Relaxed structures: Cu3Sn

Films of Cu3Sn with (0001) faces were cut to different thicknesses. Each has the bulk's composition, and bare surfaces. The in-plane lattice was held at the bulk's, and all atoms relaxed.

Cu3Sn (P63/mmc), relaxed in PBE (Quantum ESPRESSO):
{"group": "P6_3/mmc", "cell": {"a": 5.599, "c": 4.301}, "sites": [["Cu", "6h", 0.1554, 0.3108, 0.75], ["Sn", "2c", "1/3", "2/3", 0.25]]}

The (0001) surface of Cu3Sn (P63/mmc), 4.3 Å film, relaxed in PBE (Quantum ESPRESSO):
8
Lattice="5.6 0 0 -2.8 4.8497 0 0 0 15.1537" pbc="T T F"
Sn 2.8 1.617 6.32
Cu 0 1.573 6.566
Cu -1.438 4.063 6.566
Cu 1.438 4.063 6.566
Cu 1.362 0.787 8.588
Cu 4.238 0.787 8.588
Cu 2.8 3.277 8.588
Sn 0 3.233 8.834

The (0001) surface of Cu3Sn (P63/mmc), 6.5 Å film, relaxed in PBE (Quantum ESPRESSO):
12
Lattice="5.6 0 0 -2.8 4.8497 0 0 0 17.3074" pbc="T T F"
Sn 2.8 1.617 6.213
Cu 0 1.505 6.564
Cu -1.496 4.097 6.564
Cu 1.496 4.097 6.564
Cu 1.425 0.823 8.654
Cu 4.175 0.823 8.654
Sn 0 3.233 8.654
Cu 2.8 3.204 8.654
Cu 0 1.505 10.743
Cu -1.496 4.097 10.743
Cu 1.496 4.097 10.743
Sn 2.8 1.617 11.094

The (0001) surface of Cu3Sn (P63/mmc), 8.6 Å film, relaxed in PBE (Quantum ESPRESSO):
16
Lattice="5.6 0 0 -2.8 4.8497 0 0 0 19.4611" pbc="T T F"
Sn 2.8 1.617 6.312
Cu 0 1.493 6.535
Cu -1.507 4.103 6.535
Cu 1.507 4.103 6.535
Sn 0 3.233 8.58
Cu 1.351 0.78 8.67
Cu 4.249 0.78 8.67
Cu 2.8 3.289 8.67
Cu 0 1.56 10.791
Cu -1.449 4.07 10.791
Cu 1.449 4.07 10.791
Sn 2.8 1.617 10.881
Cu 1.293 0.746 12.926
Cu 4.307 0.746 12.926
Cu 2.8 3.357 12.926
Sn 0 3.233 13.149

The (0001) surface of Cu3Sn (P63/mmc), 10.8 Å film, relaxed in PBE (Quantum ESPRESSO):
20
Lattice="5.6 0 0 -2.8 4.8497 0 0 0 21.6148" pbc="T T F"
Sn 2.8 1.617 6.224
Cu 0 1.526 6.531
Cu -1.479 4.087 6.531
Cu 1.479 4.087 6.531
Cu 1.348 0.778 8.628
Cu 4.252 0.778 8.628
Cu 2.8 3.293 8.628
Sn 0 3.233 8.655
Cu 0 1.493 10.807
Sn 2.8 1.617 10.807
Cu -1.507 4.103 10.807
Cu 1.507 4.103 10.807
Cu 1.348 0.778 12.986
Cu 4.252 0.778 12.986
Sn 0 3.233 12.96
Cu 2.8 3.293 12.986
Cu 0 1.526 15.084
Cu -1.479 4.087 15.084
Cu 1.479 4.087 15.084
Sn 2.8 1.617 15.391
